Relaxed structures: RhZn7

One point defect at a time was put into RhZn7: Zn-on-Rh antisite; C interstitial. The perfect cell has 32 atoms. Its lattice was held, and the atoms relaxed.

A neutral Zn-on-Rh antisite in RhZn7 (Fm-3m), 32-atom cell, relaxed in r2SCAN:
{"group": "Pm-3m", "cell": {"a": 7.598}, "sites": [["Rh", "3c", 0, 0.5, 0.5], ["Zn", "1a", 0, 0, 0], ["Zn", "1b", 0.5, 0.5, 0.5], ["Zn", "3d", 0, 0, 0.5], ["Zn", "12i", 0, 0.2509, 0.2509], ["Zn", "12j", 0.2484, 0.2484, 0.5]]}

A neutral Zn-on-Rh antisite in RhZn7 (Fm-3m), 32-atom cell, relaxed in PBEsol:
{"group": "Pm-3m", "cell": {"a": 7.566}, "sites": [["Rh", "3c", 0, 0.5, 0.5], ["Zn", "1a", 0, 0, 0], ["Zn", "1b", 0.5, 0.5, 0.5], ["Zn", "3d", 0, 0, 0.5], ["Zn", "12i", 0, 0.2508, 0.2508], ["Zn", "12j", 0.2485, 0.2485, 0.5]]}

A neutral Zn-on-Rh antisite in RhZn7 (Fm-3m), 32-atom cell, relaxed in r2SCAN+SOC:
{"group": "Pm-3m", "cell": {"a": 7.598}, "sites": [["Rh", "3c", 0, 0.5, 0.5], ["Zn", "1a", 0, 0, 0], ["Zn", "1b", 0.5, 0.5, 0.5], ["Zn", "3d", 0, 0, 0.5], ["Zn", "12i", 0, 0.2509, 0.2509], ["Zn", "12j", 0.2485, 0.2485, 0.5]]}

A neutral C interstitial in RhZn7 (Fm-3m), 32-atom cell, relaxed in r2SCAN:
{"group": "P4mm", "cell": {"a": 7.598, "c": 7.598}, "sites": [["C", "1b", 0.5, 0.5, 0.2659], ["Rh", "1a", 0, 0, 0.9963], ["Rh", "1b", 0.5, 0.5, 0.9967], ["Rh", "2c", 0, 0.5, 0.5009], ["Zn", "1a", 0, 0, 0.5026], ["Zn", "1b", 0.5, 0.5, 0.526], ["Zn", "2c", 0, 0.5, 0.9932], ["Zn", "4d", 0.2459, 0.2459, 0.5025], ["Zn", "4d", 0.2475, 0.2475, 0.9953], ["Zn", "4e", 0, 0.2466, 0.2481], ["Zn", "4e", 0, 0.2505, 0.75], ["Zn", "4f", 0.2322, 0.5, 0.248], ["Zn", "4f", 0.2473, 0.5, 0.7497]]}

A neutral C interstitial in RhZn7 (Fm-3m), 32-atom cell, relaxed in PBEsol:
{"group": "P4mm", "cell": {"a": 7.566, "c": 7.566}, "sites": [["C", "1b", 0.5, 0.5, 0.2649], ["Rh", "1a", 0, 0, 0.9968], ["Rh", "1b", 0.5, 0.5, 0.9964], ["Rh", "2c", 0, 0.5, 0.5016], ["Zn", "1a", 0, 0, 0.5022], ["Zn", "1b", 0.5, 0.5, 0.5254], ["Zn", "2c", 0, 0.5, 0.9933], ["Zn", "4d", 0.2465, 0.2465, 0.502], ["Zn", "4d", 0.2477, 0.2477, 0.9957], ["Zn", "4e", 0, 0.2468, 0.2482], ["Zn", "4e", 0, 0.2503, 0.7499], ["Zn", "4f", 0.2322, 0.5, 0.2482], ["Zn", "4f", 0.2474, 0.5, 0.7498]]}

A neutral C interstitial in RhZn7 (Fm-3m), 32-atom cell, relaxed in r2SCAN+SOC:
{"group": "P4mm", "cell": {"a": 7.598, "c": 7.598}, "sites": [["C", "1b", 0.5, 0.5, 0.2657], ["Rh", "1a", 0, 0, 0.9964], ["Rh", "1b", 0.5, 0.5, 0.9965], ["Rh", "2c", 0, 0.5, 0.501], ["Zn", "1a", 0, 0, 0.5029], ["Zn", "1b", 0.5, 0.5, 0.5258], ["Zn", "2c", 0, 0.5, 0.993], ["Zn", "4d", 0.2459, 0.2459, 0.5025], ["Zn", "4d", 0.2475, 0.2475, 0.9953], ["Zn", "4e", 0, 0.2466, 0.2481], ["Zn", "4e", 0, 0.2505, 0.75], ["Zn", "4f", 0.2322, 0.5, 0.2481], ["Zn", "4f", 0.2473, 0.5, 0.7496]]}
